Relaxed structures: CdCO3

The amount of Ga in CdCO3 was varied, by putting it in place of one Cd atom in cells of 30 and 20 atoms. In each cell the atoms and the lattice relaxed.

Ga substituting for Cd in CdCO3 (R-3c), 16.7% Ga, relaxed in PBE (VASP):
{"group": "P-1", "cell": {"a": 6.243, "b": 7.986, "c": 8.593, "alpha": 111.12, "beta": 103.15, "gamma": 106.76}, "sites": [["C", "2i", 0.1625, 0.4249, 0.3213], ["C", "2i", 0.1662, 0.9003, 0.3182], ["C", "2i", 0.4799, 0.7355, 0.9959], ["Cd", "1a", 0, 0, 0], ["Cd", "2i", 0.3207, 0.3206, 0.6578], ["Cd", "2i", 0.3321, 0.8321, 0.6695], ["Ga", "1c", 0, 0.5, 0], ["O", "2i", 0.0007, 0.7183, 0.2254], ["O", "2i", 0.066, 0.3484, 0.1447], ["O", "2i", 0.0787, 0.3224, 0.3982], ["O", "2i", 0.233, 0.9841, 0.4914], ["O", "2i", 0.2544, 0.9944, 0.2369], ["O", "2i", 0.3356, 0.0967, 0.9086], ["O", "2i", 0.339, 0.596, 0.4148], ["O", "2i", 0.3732, 0.6485, 0.0786], ["O", "2i", 0.4052, 0.6529, 0.8223]]}

Ga substituting for Cd in CdCO3 (R-3c), 25% Ga, spin-polarized, relaxed in PBE (VASP):
{"group": "R-3", "cell": {"a": 4.967, "c": 33.248}, "sites": [["C", "6c", 0, 0, 0.1257], ["C", "6c", 0, 0, 0.3754], ["Cd", "3a", 0, 0, 0], ["Cd", "6c", 0, 0, 0.2487], ["Ga", "3b", 0, 0, 0.5], ["O", "18f", 0.0019, 0.2624, 0.3754], ["O", "18f", 0.0181, 0.747, 0.1258]]}
